Relaxed structures: YRh3Cu2

One point defect at a time was put into YRh3Cu2: Y vacancy; Cu-on-Rh antisite; O interstitial. The perfect cell has 36 atoms. Its lattice was held, and the atoms relaxed.

YRh3Cu2 (P6/mmm), relaxed in r2SCAN:
{"group": "P6/mmm", "cell": {"a": 5.214, "c": 4.029}, "sites": [["Cu", "2c", "1/3", "2/3", 0], ["Rh", "3g", 0, 0.5, 0.5], ["Y", "1a", 0, 0, 0]]}

YRh3Cu2 (P6/mmm), relaxed in PBEsol:
{"group": "P6/mmm", "cell": {"a": 5.178, "c": 4.017}, "sites": [["Cu", "2c", "1/3", "2/3", 0], ["Rh", "3g", 0, 0.5, 0.5], ["Y", "1a", 0, 0, 0]]}

A neutral Y vacancy in YRh3Cu2 (P6/mmm), 36-atom cell, relaxed in r2SCAN:
{"group": "R-3m", "cell": {"a": 9.031, "c": 24.175}, "sites": [["Cu", "18f", 0, 0.3078, 0], ["Cu", "18g", 0, 0.3244, 0.5], ["Rh", "18h", 0.003, 0.5015, 0.7511], ["Rh", "18h", 0.006, 0.503, 0.079], ["Rh", "18h", 0.0063, 0.5031, 0.4199], ["Y", "3b", 0, 0, 0.5], ["Y", "6c", 0, 0, 0.1649], ["Y", "6c", 0, 0, 0.3319]]}

A neutral Y vacancy in YRh3Cu2 (P6/mmm), 36-atom cell, relaxed in PBEsol:
{"group": "R-3m", "cell": {"a": 8.968, "c": 24.105}, "sites": [["Cu", "18f", 0, 0.3086, 0], ["Cu", "18g", 0, 0.3242, 0.5], ["Rh", "18h", 0.0074, 0.5037, 0.7512], ["Rh", "18h", 0.0095, 0.5048, 0.4198], ["Rh", "18h", 0.01, 0.505, 0.0789], ["Y", "3b", 0, 0, 0.5], ["Y", "6c", 0, 0, 0.1651], ["Y", "6c", 0, 0, 0.3315]]}

A neutral Cu-on-Rh antisite in YRh3Cu2 (P6/mmm), 36-atom cell, relaxed in r2SCAN:
{"group": "C2/m", "cell": {"a": 15.642, "b": 9.031, "c": 9.598, "beta": 122.9}, "sites": [["Cu", "2c", 0, 0, 0.5], ["Cu", "8j", 0.0834, 0.3322, 0.2498], ["Cu", "8j", 0.0837, 0.1626, 0.7485], ["Cu", "8j", 0.249, 0.3315, 0.749], ["Rh", "2b", 0, 0.5, 0], ["Rh", "4e", 0.25, 0.25, 0], ["Rh", "4f", 0.25, 0.25, 0.5], ["Rh", "4i", 0.1624, 0.5, 0.4995], ["Rh", "4i", 0.1683, 0, 0.0028], ["Rh", "8j", 0.0822, 0.2453, 0.4988], ["Rh", "8j", 0.0831, 0.2487, 0.9987], ["Y", "4i", 0.084, 0.5, 0.7533], ["Y", "4i", 0.0847, 0, 0.2481], ["Y", "4i", 0.2467, 0.5, 0.2475]]}

A neutral Cu-on-Rh antisite in YRh3Cu2 (P6/mmm), 36-atom cell, relaxed in PBEsol:
{"group": "C2/m", "cell": {"a": 15.533, "b": 8.968, "c": 9.559, "beta": 122.8}, "sites": [["Cu", "2b", 0, 0.5, 0], ["Cu", "8j", 0.0835, 0.1677, 0.7498], ["Cu", "8j", 0.0838, 0.3374, 0.2485], ["Cu", "8j", 0.2491, 0.1685, 0.2491], ["Rh", "2c", 0, 0, 0.5], ["Rh", "4e", 0.25, 0.25, 0], ["Rh", "4f", 0.25, 0.25, 0.5], ["Rh", "4i", 0.1625, 0, 0.9996], ["Rh", "4i", 0.1682, 0.5, 0.5028], ["Rh", "8j", 0.0822, 0.2541, 0.9987], ["Rh", "8j", 0.083, 0.2512, 0.4987], ["Y", "4i", 0.0839, 0, 0.253], ["Y", "4i", 0.0845, 0.5, 0.7479], ["Y", "4i", 0.2468, 0, 0.7474]]}

A neutral O interstitial in YRh3Cu2 (P6/mmm), 36-atom cell, relaxed in r2SCAN:
{"group": "C2", "cell": {"a": 15.642, "b": 9.031, "c": 9.598, "beta": 122.9}, "sites": [["Cu", "4c", 0.0834, 0.0843, 0.2501], ["Cu", "4c", 0.0836, 0.5779, 0.7505], ["Cu", "4c", 0.0843, 0.2487, 0.7508], ["Cu", "4c", 0.0853, 0.752, 0.249], ["Cu", "4c", 0.2481, 0.251, 0.2501], ["Cu", "4c", 0.2499, 0.0859, 0.7512], ["O", "2b", 0, 0.8424, 0.5], ["Rh", "2a", 0, 0.9176, 0], ["Rh", "2b", 0, 0.4152, 0.5], ["Rh", "4c", 0.0821, 0.6665, 0.997], ["Rh", "4c", 0.083, 0.1674, 0.9995], ["Rh", "4c", 0.0842, 0.667, 0.4995], ["Rh", "4c", 0.0855, 0.1735, 0.4996], ["Rh", "4c", 0.1669, 0.4167, 0.0013], ["Rh", "4c", 0.1739, 0.9194, 0.5006], ["Rh", "4c", 0.2463, 0.6593, 0.4994], ["Rh", "4c", 0.249, 0.6673, 0.997], ["Y", "4c", 0.0834, 0.417, 0.2504], ["Y", "4c", 0.0868, 0.9165, 0.7605], ["Y", "4c", 0.2486, 0.4171, 0.7458]]}

A neutral O interstitial in YRh3Cu2 (P6/mmm), 36-atom cell, relaxed in PBEsol:
{"group": "C2", "cell": {"a": 15.533, "b": 8.968, "c": 9.559, "beta": 122.8}, "sites": [["Cu", "4c", 0.0834, 0.2509, 0.75], ["Cu", "4c", 0.0837, 0.7451, 0.2506], ["Cu", "4c", 0.0842, 0.4157, 0.2508], ["Cu", "4c", 0.0851, 0.9184, 0.7492], ["Cu", "4c", 0.2483, 0.4174, 0.75], ["Cu", "4c", 0.25, 0.7524, 0.749], ["O", "2a", 0, 0.0097, 0], ["Rh", "2a", 0, 0.5822, 0], ["Rh", "2b", 0, 0.0841, 0.5], ["Rh", "4c", 0.0823, 0.8331, 0.4974], ["Rh", "4c", 0.0831, 0.334, 0.4996], ["Rh", "4c", 0.084, 0.8336, 0.9995], ["Rh", "4c", 0.0853, 0.3397, 0.9997], ["Rh", "4c", 0.1668, 0.5834, 0.5013], ["Rh", "4c", 0.1731, 0.0859, 0.0006], ["Rh", "4c", 0.2468, 0.8268, 0.9995], ["Rh", "4c", 0.2491, 0.8339, 0.4974], ["Y", "4c", 0.0833, 0.5835, 0.7498], ["Y", "4c", 0.0871, 0.0829, 0.2613], ["Y", "4c", 0.2489, 0.5837, 0.2467]]}
